Relaxed structures: Mo2S3Se

The amount of P in a sheet of Mo2S3Se was varied, by putting it in place of one S atom (site 2 of 3) in cells of 36, 24 and 12 atoms. In each cell the atoms and the in-plane lattice relaxed.

A sheet of Mo2S3Se, relaxed in r2SCAN (VASP):
6
Lattice="5.5669 0 0 0 3.2167 0 0 0 16.293" pbc="T T F"
S 3.712 0 6.549
S 0.926 1.608 6.516
Mo 0.015 0 8.068
Mo 2.768 1.608 8.07
S 0.927 1.608 9.606
Se 3.713 0 9.775

A sheet of Mo2S3Se, relaxed in revTPSS (VASP):
6
Lattice="5.5126 0 0 0 3.1856 0 0 0 16.293" pbc="T T F"
S 3.676 0 6.526
S 0.917 1.593 6.499
Mo 0.013 0 8.07
Mo 2.743 1.593 8.07
S 0.918 1.593 9.628
Se 3.676 0 9.791

P substituting for S (site 2 of 3) in a sheet of Mo2S3Se, 5.56% P, relaxed in r2SCAN (VASP):
36
Lattice="11.1725 0 0 -5.5862 9.6874 0 0 0 16.293" pbc="T T F"
S 0.93 1.615 6.517
S 6.503 1.615 6.527
S 6.517 4.843 6.525
S 0.947 4.853 6.519
S -4.639 8.063 6.519
S 0.931 8.074 6.525
S 9.298 0.011 6.561
S 3.722 3.246 6.557
S 9.298 3.218 6.561
S -1.855 6.448 6.555
S 3.731 6.468 6.555
S -1.864 9.67 6.557
Mo 2.774 1.615 8.065
Mo 8.343 1.615 8.078
Mo 0.019 3.236 8.062
Mo 5.597 3.236 8.067
Mo 8.364 4.837 8.069
Mo 2.786 4.858 8.073
Mo 0.02 6.459 8.064
Mo 5.606 6.458 8.064
Mo -2.8 8.058 8.073
Mo 2.778 8.079 8.069
Mo -5.567 9.681 8.062
Mo 0.011 9.68 8.067
P 0.926 1.615 9.589
S 6.497 1.615 9.603
S 6.517 4.845 9.6
S 0.938 4.85 9.596
S -4.649 8.066 9.596
S 0.931 8.072 9.6
Se 9.309 0.006 9.772
Se 3.72 3.236 9.771
Se 9.309 3.223 9.772
Se -1.852 6.446 9.772
Se 3.735 6.47 9.772
Se -1.866 9.681 9.771

P substituting for S (site 2 of 3) in a sheet of Mo2S3Se, 5.56% P, relaxed in PBEsol (VASP):
36
Lattice="10.9706 0 0 -5.4853 9.5151 0 0 0 16.293" pbc="T T F"
S 9.135 0.003 6.535
S 0.913 1.586 6.496
S 6.395 1.586 6.515
S 3.659 3.18 6.536
S 9.135 3.169 6.535
S 0.919 4.765 6.499
S 6.398 4.758 6.511
S -1.826 6.34 6.541
S 3.659 6.347 6.541
S -4.566 7.921 6.499
S 0.912 7.929 6.511
S -1.826 9.507 6.536
Mo 0.023 0.003 8.053
Mo 2.713 1.586 8.058
Mo 8.211 1.586 8.072
Mo 0.023 3.169 8.053
Mo 5.499 3.176 8.07
Mo 2.727 4.76 8.068
Mo 8.214 4.752 8.071
Mo 0.016 6.341 8.067
Mo 5.501 6.346 8.067
Mo -2.758 7.927 8.068
Mo 2.729 7.935 8.071
Mo 0.014 9.511 8.07
S 6.395 1.586 9.618
S 0.913 4.746 9.613
S 6.399 4.759 9.618
S -4.572 7.941 9.613
S 0.913 7.927 9.618
P 0.912 1.586 9.689
Se 3.643 0.006 9.782
Se 9.162 0.008 9.783
Se -1.809 3.164 9.783
Se 3.643 3.166 9.782
Se -1.827 6.341 9.783
Se 3.658 6.346 9.783

P substituting for S (site 2 of 3) in a sheet of Mo2S3Se, 8.33% P, spin-polarized, relaxed in r2SCAN (VASP):
24
Lattice="-5.5895 6.4681 0 -5.5895 -6.4681 0 0 0 16.293" pbc="T T F"
S -4.655 -4.851 6.52
S -4.646 -1.609 6.521
S -4.664 1.617 6.525
S -4.646 4.843 6.521
S -7.462 -3.247 6.563
S -7.45 -0.021 6.555
S -1.873 0.012 6.563
S -7.45 3.255 6.555
Mo -5.574 -3.222 8.07
Mo -8.398 -1.63 8.074
Mo -2.808 -1.604 8.074
Mo -11.163 -0.012 8.07
Mo -5.574 -0.001 8.063
Mo -8.386 1.617 8.066
Mo -2.823 1.617 8.082
Mo -5.574 3.235 8.063
P -4.658 -4.851 9.548
S -4.655 -1.604 9.6
S -4.673 1.617 9.603
S -4.655 4.838 9.6
Se -7.456 -3.243 9.78
Se -7.45 -0.01 9.771
Se -1.867 0.008 9.78
Se -7.45 3.244 9.771

P substituting for S (site 2 of 3) in a sheet of Mo2S3Se, 8.33% P, spin-polarized, relaxed in PBEsol (VASP):
24
Lattice="-5.5006 6.3614 0 -5.5006 -6.3614 0 0 0 16.293" pbc="T T F"
S -4.583 -4.771 6.508
S -7.341 -3.189 6.546
S -4.577 -1.585 6.512
S -7.333 -0.014 6.541
S -1.841 0.009 6.546
S -4.585 1.59 6.516
S -7.333 3.194 6.541
S -4.577 4.766 6.512
Mo -5.482 -3.181 8.063
Mo -8.264 -1.599 8.07
Mo -2.764 -1.582 8.07
Mo -10.982 0 8.063
Mo -5.487 -0.001 8.063
Mo -8.265 1.59 8.06
Mo -2.772 1.59 8.077
Mo -5.487 3.182 8.063
P -4.584 -4.771 9.636
S -4.585 -1.59 9.608
S -4.595 1.59 9.611
S -4.585 4.77 9.608
Se -7.326 -3.188 9.785
Se -7.338 -0.001 9.778
Se -1.825 0.007 9.785
Se -7.338 3.182 9.778

P substituting for S (site 2 of 3) in a sheet of Mo2S3Se, 16.7% P, relaxed in r2SCAN (VASP):
12
Lattice="5.6218 3.2533 0 -5.6218 3.2533 0 0 0 16.293" pbc="T T F"
S 0.939 1.627 6.523
S 0.96 4.88 6.532
S -1.883 3.234 6.576
S 3.739 3.273 6.576
Mo 2.792 1.627 8.065
Mo -5.602 3.256 8.061
Mo 0.02 3.251 8.061
Mo 2.794 4.88 8.087
P 0.931 1.627 9.564
S 0.93 4.88 9.587
Se -1.874 3.254 9.769
Se 3.748 3.253 9.769

P substituting for S (site 2 of 3) in a sheet of Mo2S3Se, 16.7% P, relaxed in PBEsol (VASP):
12
Lattice="5.5167 3.1925 0 -5.5167 3.1925 0 0 0 16.293" pbc="T T F"
S 0.921 1.596 6.514
S 0.935 4.789 6.513
S -1.845 3.178 6.55
S 3.671 3.207 6.55
Mo 2.736 1.596 8.061
Mo -5.494 3.198 8.057
Mo 0.022 3.187 8.057
Mo 2.74 4.789 8.077
P 0.914 1.596 9.633
S 0.912 4.789 9.603
Se -1.836 3.193 9.777
Se 3.681 3.192 9.777

P substituting for S (site 2 of 3) in a sheet of Mo2S3Se, 16.7% P, relaxed in LDA (Quantum ESPRESSO):
12
Lattice="5.4753 3.1685 0 -5.4753 3.1685 0 0 0 16.293" pbc="T T F"
S 0.914 1.584 6.52
S 0.927 4.753 6.518
S -1.831 3.154 6.554
S 3.644 3.183 6.554
Mo 2.716 1.584 8.062
Mo -5.453 3.174 8.058
Mo 0.022 3.163 8.058
Mo 2.719 4.753 8.077
P 0.907 1.584 9.627
S 0.905 4.753 9.601
Se -1.822 3.169 9.769
Se 3.653 3.168 9.769

P substituting for S (site 2 of 3) in a sheet of Mo2S3Se, 16.7% P, relaxed in revTPSS (VASP):
12
Lattice="5.5409 3.2054 0 -5.5409 3.2054 0 0 0 16.293" pbc="T T F"
S 0.924 1.603 6.501
S -1.853 3.191 6.536
S 3.688 3.22 6.536
S 0.939 4.808 6.501
Mo 2.746 1.603 8.064
Mo -5.518 3.213 8.06
Mo 0.023 3.198 8.06
Mo 2.753 4.808 8.078
P 0.919 1.603 9.645
S 0.917 4.808 9.62
Se -1.845 3.206 9.785
Se 3.696 3.205 9.785
